Relaxed structures: In2PAs

In In2PAs, a fraction x of the In atoms was replaced by Al. Every composition used one cell of 8 atoms with 4 of these sites, and the atoms and the lattice relaxed.

AlIn3P2As2 (Fmm2), relaxed in PBEsol (VASP):
{"group": "Fmm2", "cell": {"a": 8.295, "b": 8.323, "c": 11.744}, "sites": [["Al", "4a", 0, 0, 0.8807], ["As", "8c", 0, 0.2364, 0.7554], ["In", "4a", 0, 0, 0.3775], ["In", "8b", 0.25, 0.25, 0.1206], ["P", "8d", 0.238, 0, 0.9949]]}

AlInPAs (I212121), relaxed in PBEsol (VASP):
{"group": "I2_12_12_1", "cell": {"a": 5.77, "b": 5.775, "c": 11.518}, "sites": [["Al", "4c", 0, 0.25, 0.8807], ["As", "4a", 0.2224, 0, 0.75], ["In", "4c", 0, 0.25, 0.3778], ["P", "4b", 0.25, 0.4757, 0]]}

Al3InP2As2 (Fmm2), relaxed in PBEsol (VASP):
{"group": "Fmm2", "cell": {"a": 8.01, "b": 8.032, "c": 11.329}, "sites": [["Al", "4a", 0, 0, 0.6193], ["Al", "8b", 0.25, 0.25, 0.3793], ["As", "8d", 0.2361, 0, 0.7554], ["In", "4a", 0, 0, 0.1219], ["P", "8c", 0, 0.2378, 0.4947]]}
